Relaxed structures: RbKAuP

One point defect at a time was put into RbKAuP: Au-on-K antisite; Rb-on-Au antisite; H interstitial. The perfect cell has 32 atoms. Its lattice was held, and the atoms relaxed.

A neutral Au-on-K antisite in RbKAuP (Ama2), 32-atom cell, relaxed in r2SCAN:
32
Lattice="-6.3191 -7.5007 0 6.3191 -7.5007 0 0 0 10.0354" pbc="T T T"
Rb 1.58 -8.741 0.001
K 1.58 -12.44 1.259
K 1.58 -4.891 1.489
K -1.534 -10.042 1.834
K -1.626 -2.541 1.834
P -1.401 -5.461 3.235
P 4.561 -5.461 3.235
Au -0.118 -14.69 3.324
Au 0.044 -7.383 3.304
Au 3.116 -7.383 3.304
Au -3.041 -7.189 3.324
P 1.58 -9.209 3.362
P -4.739 -8.767 3.887
Rb 1.58 -12.082 4.853
Rb 1.58 -4.667 5.091
Rb -1.832 -9.985 5.259
Rb -1.328 -2.484 5.259
Au -4.739 -7.569 6.054
K -1.594 -6.505 6.465
K 4.754 -6.505 6.465
K 1.58 -8.697 6.652
P -4.739 -6.04 8
Au 0.096 -11.618 8.15
Au -3.256 -4.117 8.15
P 1.58 -5.725 8.31
Au -0.117 -4.032 8.361
Au 3.277 -4.032 8.361
P -1.367 -9.813 8.58
P -1.793 -2.312 8.58
Rb -4.739 -8.919 9.428
Rb -1.564 -6.611 10.022
Rb 4.724 -6.611 10.022

A neutral Au-on-K antisite in RbKAuP (Ama2), 32-atom cell, relaxed in PBEsol:
32
Lattice="-6.192 -7.466 0 6.192 -7.466 0 0 0 9.9599" pbc="T T T"
Rb 1.548 -8.701 0.02
K 1.548 -12.377 1.256
K 1.548 -4.871 1.46
K -1.529 -10.005 1.807
K -1.567 -2.539 1.807
P -1.385 -5.42 3.205
P 4.481 -5.42 3.205
Au -0.112 -14.637 3.325
P 1.548 -9.176 3.346
Au 0.037 -7.346 3.271
Au 3.059 -7.346 3.271
Au -2.984 -7.171 3.325
P -4.644 -8.769 3.891
Rb 1.548 -12.015 4.817
Rb 1.548 -4.66 5.055
Rb -1.775 -9.948 5.227
Rb -1.321 -2.482 5.227
Au -4.644 -7.52 5.999
K -1.548 -6.467 6.412
K 4.644 -6.467 6.412
K 1.548 -8.653 6.606
P -4.644 -5.996 7.925
Au 0.086 -11.547 8.091
Au -3.182 -4.081 8.091
P 1.548 -5.729 8.246
Au -0.117 -4.025 8.304
Au 3.213 -4.025 8.304
P -1.355 -9.737 8.519
P -1.741 -2.271 8.519
Rb -4.644 -8.859 9.272
Rb -1.544 -6.593 9.958
Rb 4.64 -6.593 9.958

A neutral Rb-on-Au antisite in RbKAuP (Ama2), 32-atom cell, relaxed in r2SCAN:
32
Lattice="-6.3191 -7.5007 0 6.3191 -7.5007 0 0 0 10.0354" pbc="T T T"
Rb 1.536 -8.534 0.041
Rb -1.536 -6.468 0.041
K 1.659 -12.086 1.547
K -1.659 -2.916 1.547
K -1.591 -10.18 1.744
K 1.591 -4.821 1.744
Rb 0 0 2.048
Au -3.234 -7.514 3.322
Au 0 -7.501 3.309
Au 3.234 -7.487 3.322
P -4.493 -9.532 3.433
P 1.63 -9.282 3.363
P -1.63 -5.72 3.363
P 4.493 -5.47 3.433
Rb 1.54 -12.365 5.048
Rb -1.54 -2.636 5.048
Rb -1.525 -10.144 5.062
Rb 1.525 -4.857 5.062
K -4.708 -8.64 6.518
K 4.708 -6.362 6.518
K 1.585 -8.599 6.621
K -1.585 -6.402 6.621
Au 3.16 -3.75 8.18
Au 0.095 -11.314 8.34
Au -0.095 -3.687 8.34
P -1.485 -9.525 8.381
P 4.668 -9.358 8.441
P -4.668 -5.643 8.441
P 1.485 -5.477 8.381
Au -3.16 -3.75 8.417
Rb -4.424 -8.801 9.871
Rb 4.424 -6.201 9.871

A neutral Rb-on-Au antisite in RbKAuP (Ama2), 32-atom cell, relaxed in PBEsol:
32
Lattice="-6.192 -7.466 0 6.192 -7.466 0 0 0 9.9599" pbc="T T T"
Rb 1.512 -8.493 0.046
Rb -1.512 -6.439 0.046
K 1.612 -12.023 1.507
K -1.612 -2.909 1.507
K -1.56 -10.146 1.713
K 1.56 -4.786 1.713
Rb 0 0 2.128
P 1.584 -9.269 3.332
Au -3.131 -7.486 3.304
Au 0 -7.466 3.284
Au 3.131 -7.447 3.304
P -1.584 -5.663 3.332
P -4.365 -9.505 3.418
P 4.365 -5.427 3.418
Rb 1.519 -12.306 5.003
Rb -1.481 -10.12 5.039
Rb 1.481 -4.812 5.039
Rb -1.519 -2.626 5.003
K -4.604 -8.594 6.463
K 4.604 -6.338 6.463
K 1.551 -8.552 6.557
K -1.551 -6.381 6.557
Au 3.096 -3.733 8.15
Au 0.077 -11.243 8.272
P -1.472 -9.443 8.323
P 1.472 -5.489 8.323
Au -3.096 -3.733 8.334
Au -0.077 -3.689 8.272
P 4.589 -9.313 8.361
P -4.589 -5.619 8.361
Rb -4.37 -8.729 9.799
Rb 4.37 -6.203 9.799

A neutral H interstitial in RbKAuP (Ama2), 32-atom cell, relaxed in r2SCAN:
33
Lattice="-6.3191 -7.5007 0 6.3191 -7.5007 0 0 0 10.0354" pbc="T T T"
K -1.603 -10.092 1.544
K 1.565 -4.823 1.54
K -1.586 -2.591 1.544
K 1.565 -12.194 1.637
Au 0.003 -14.938 3.221
Au -3.192 -7.437 3.221
Au -0.024 -7.432 3.234
Au 3.155 -7.432 3.234
P -1.576 -13.126 3.298
P -4.754 -9.27 3.272
P 1.565 -9.237 3.28
P -1.613 -5.625 3.298
Rb 1.565 -12.296 4.99
Rb -1.584 -10.094 4.953
Rb 1.565 -4.782 4.963
Rb -1.605 -2.593 4.953
K -4.754 -8.606 6.51
K 1.565 -8.535 6.529
K -1.528 -6.349 6.543
K 4.658 -6.349 6.543
P 1.565 -12.948 8.237
Au -3.174 -11.229 8.243
Au -0.014 -3.728 8.243
Au -0.046 -11.174 8.294
Au 3.177 -11.174 8.294
P -1.617 -9.387 8.289
P 1.565 -5.537 8.298
P -1.571 -1.886 8.289
H -4.754 -6.076 9.561
Rb -4.754 -8.684 9.992
Rb 1.565 -8.534 9.984
Rb -1.588 -6.381 10.025
Rb 4.719 -6.381 10.025

A neutral H interstitial in RbKAuP (Ama2), 32-atom cell, relaxed in PBEsol:
33
Lattice="-6.192 -7.466 0 6.192 -7.466 0 0 0 9.9599" pbc="T T T"
K -1.574 -10.048 1.531
K 1.534 -4.791 1.521
K -1.551 -2.582 1.531
K 1.534 -12.13 1.615
Au 0.002 -14.864 3.197
P -4.658 -9.241 3.246
Au -3.126 -7.398 3.197
Au -0.023 -7.399 3.215
Au 3.091 -7.399 3.215
P -1.548 -13.043 3.27
P 1.534 -9.217 3.267
P -1.577 -5.577 3.27
Rb -1.559 -10.055 4.924
Rb 1.534 -4.751 4.933
Rb -1.565 -2.589 4.924
Rb 1.534 -12.23 4.961
K -4.658 -8.556 6.454
K 1.534 -8.493 6.485
K -1.494 -6.335 6.481
K 4.562 -6.335 6.481
P 1.534 -12.908 8.15
Au -3.112 -11.178 8.183
Au -0.047 -11.123 8.227
Au 3.115 -11.123 8.227
P -1.586 -9.325 8.229
P 1.534 -5.535 8.234
Au -0.012 -3.712 8.183
P -1.538 -1.859 8.229
H -4.658 -6.062 9.487
Rb -4.658 -8.638 9.925
Rb 1.534 -8.485 9.929
Rb -1.55 -6.354 9.953
Rb 4.618 -6.354 9.953
